Relaxed structures: RuSi

In RuSi, one Ru atom in 16 was replaced by Li, Se or Nb. All runs used one cell of 32 atoms, in which the atoms and the lattice relaxed.

Li substituting for Ru in RuSi (P213), 1 in 16, relaxed in r2SCAN:
{"group": "R3", "cell": {"a": 13.245, "c": 8.176}, "sites": [["Li", "3a", 0, 0, 0.0934], ["Ru", "9b", 0.0007, 0.4983, 0.1215], ["Ru", "9b", 0.0034, 0.6281, 0.6275], ["Ru", "9b", 0.0034, 0.1267, 0.6269], ["Ru", "9b", 0.0407, 0.2072, 0.9603], ["Ru", "9b", 0.1775, 0.4654, 0.965], ["Si", "3a", 0, 0, 0.4012], ["Si", "9b", 0.0527, 0.8592, 0.2029], ["Si", "9b", 0.053, 0.3535, 0.1946], ["Si", "9b", 0.1389, 0.114, 0.8585], ["Si", "9b", 0.1424, 0.6952, 0.1967], ["Si", "9b", 0.1666, 0.3357, 0.7478]]}

Li substituting for Ru in RuSi (P213), 1 in 16, relaxed in PBEsol:
{"group": "R3", "cell": {"a": 13.205, "c": 8.147}, "sites": [["Li", "3a", 0, 0, 0.5941], ["Ru", "9b", 0.0007, 0.4983, 0.6203], ["Ru", "9b", 0.0041, 0.1271, 0.1272], ["Ru", "9b", 0.0043, 0.6283, 0.1281], ["Ru", "9b", 0.04, 0.2075, 0.4607], ["Ru", "9b", 0.1779, 0.4656, 0.4651], ["Si", "3a", 0, 0, 0.9012], ["Si", "9b", 0.0521, 0.8588, 0.702], ["Si", "9b", 0.0529, 0.3532, 0.6947], ["Si", "9b", 0.1385, 0.1142, 0.359], ["Si", "9b", 0.1425, 0.6954, 0.6972], ["Si", "9b", 0.1664, 0.3354, 0.2472]]}

Li substituting for Ru in RuSi (P213), 1 in 16, relaxed in r2SCAN+rVV10:
{"group": "R3", "cell": {"a": 13.215, "c": 8.156}, "sites": [["Li", "3a", 0, 0, 0.0935], ["Ru", "9b", 0.0007, 0.4983, 0.1208], ["Ru", "9b", 0.0038, 0.6283, 0.6277], ["Ru", "9b", 0.0038, 0.127, 0.627], ["Ru", "9b", 0.0404, 0.2073, 0.9605], ["Ru", "9b", 0.1777, 0.4654, 0.9651], ["Si", "3a", 0, 0, 0.4008], ["Si", "9b", 0.0525, 0.8591, 0.2028], ["Si", "9b", 0.0529, 0.3533, 0.1948], ["Si", "9b", 0.1388, 0.1141, 0.8587], ["Si", "9b", 0.1425, 0.6953, 0.1969], ["Si", "9b", 0.1665, 0.3355, 0.7475]]}

Se substituting for Ru in RuSi (P213), 1 in 16, spin-polarized, relaxed in r2SCAN:
{"group": "R3", "cell": {"a": 13.29, "c": 8.283}, "sites": [["Ru", "9b", 0.0037, 0.1278, 0.6277], ["Ru", "9b", 0.0041, 0.4975, 0.1228], ["Ru", "9b", 0.008, 0.6323, 0.6287], ["Ru", "9b", 0.0376, 0.1985, 0.9684], ["Ru", "9b", 0.175, 0.4595, 0.9689], ["Se", "3a", 0, 0, 0.0528], ["Si", "3a", 0, 0, 0.4037], ["Si", "9b", 0.0003, 0.4994, 0.4181], ["Si", "9b", 0.053, 0.3538, 0.1996], ["Si", "9b", 0.0556, 0.8578, 0.2187], ["Si", "9b", 0.1419, 0.6963, 0.1924], ["Si", "9b", 0.1493, 0.1281, 0.8359]]}

Se substituting for Ru in RuSi (P213), 1 in 16, spin-polarized, relaxed in PBEsol (doubtful):
{"group": "R3", "cell": {"a": 13.244, "c": 8.25}, "sites": [["Ru", "9b", 0.0036, 0.4975, 0.6209], ["Ru", "9b", 0.005, 0.1285, 0.1279], ["Ru", "9b", 0.0098, 0.6325, 0.1309], ["Ru", "9b", 0.0367, 0.1995, 0.468], ["Ru", "9b", 0.1762, 0.4607, 0.4687], ["Se", "3a", 0, 0, 0.5595], ["Si", "3a", 0, 0, 0.9035], ["Si", "9b", 0.0526, 0.3533, 0.6988], ["Si", "9b", 0.0555, 0.8557, 0.7153], ["Si", "9b", 0.1421, 0.6962, 0.6936], ["Si", "9b", 0.1478, 0.1267, 0.3377], ["Si", "9b", 0.1657, 0.3334, 0.2507]]}

Se substituting for Ru in RuSi (P213), 1 in 16, spin-polarized, relaxed in r2SCAN+rVV10:
{"group": "R3", "cell": {"a": 13.259, "c": 8.263}, "sites": [["Ru", "9b", 0.0039, 0.4975, 0.6218], ["Ru", "9b", 0.0044, 0.1282, 0.1278], ["Ru", "9b", 0.0087, 0.6326, 0.1295], ["Ru", "9b", 0.0371, 0.1987, 0.4685], ["Ru", "9b", 0.1754, 0.4597, 0.4691], ["Se", "3a", 0, 0, 0.5535], ["Si", "3a", 0, 0, 0.9031], ["Si", "9b", 0.0003, 0.4993, 0.9178], ["Si", "9b", 0.0528, 0.3535, 0.6995], ["Si", "9b", 0.0555, 0.8574, 0.7182], ["Si", "9b", 0.1421, 0.6964, 0.6928], ["Si", "9b", 0.149, 0.1281, 0.336]]}

Nb substituting for Ru in RuSi (P213), 1 in 16, relaxed in r2SCAN:
{"group": "R3", "cell": {"a": 13.313, "c": 8.233}, "sites": [["Nb", "3a", 0, 0, 0.6143], ["Ru", "9b", 0.0032, 0.1274, 0.1258], ["Ru", "9b", 0.007, 0.6295, 0.1318], ["Ru", "9b", 0.0398, 0.2066, 0.4613], ["Ru", "9b", 0.1639, 0.3338, 0.9533], ["Ru", "9b", 0.1733, 0.462, 0.4588], ["Si", "3a", 0, 0, 0.9141], ["Si", "9b", 0.0543, 0.3556, 0.6937], ["Si", "9b", 0.0596, 0.851, 0.7046], ["Si", "9b", 0.1379, 0.114, 0.3524], ["Si", "9b", 0.1414, 0.6939, 0.6953], ["Si", "9b", 0.1665, 0.8325, 0.247]]}

Nb substituting for Ru in RuSi (P213), 1 in 16, relaxed in PBEsol:
{"group": "R3", "cell": {"a": 13.27, "c": 8.203}, "sites": [["Nb", "3a", 0, 0, 0.6129], ["Ru", "9b", 0.0044, 0.128, 0.1262], ["Ru", "9b", 0.0081, 0.63, 0.1321], ["Ru", "9b", 0.039, 0.2071, 0.4622], ["Ru", "9b", 0.164, 0.3339, 0.9517], ["Ru", "9b", 0.1744, 0.4627, 0.4592], ["Si", "3a", 0, 0, 0.9138], ["Si", "9b", 0.0538, 0.3552, 0.6938], ["Si", "9b", 0.0583, 0.8508, 0.7045], ["Si", "9b", 0.1377, 0.1144, 0.3529], ["Si", "9b", 0.1417, 0.694, 0.6956], ["Si", "9b", 0.1667, 0.8326, 0.2463]]}

Nb substituting for Ru in RuSi (P213), 1 in 16, relaxed in r2SCAN+rVV10:
{"group": "R3", "cell": {"a": 13.283, "c": 8.216}, "sites": [["Nb", "3a", 0, 0, 0.6139], ["Ru", "9b", 0.0038, 0.1277, 0.126], ["Ru", "9b", 0.0075, 0.6298, 0.1319], ["Ru", "9b", 0.0394, 0.2067, 0.4616], ["Ru", "9b", 0.1639, 0.3338, 0.9526], ["Ru", "9b", 0.1739, 0.4622, 0.4592], ["Si", "3a", 0, 0, 0.9139], ["Si", "9b", 0.0541, 0.3554, 0.6938], ["Si", "9b", 0.0594, 0.8509, 0.7047], ["Si", "9b", 0.1379, 0.1142, 0.3523], ["Si", "9b", 0.1416, 0.694, 0.6953], ["Si", "9b", 0.1666, 0.8326, 0.2467]]}
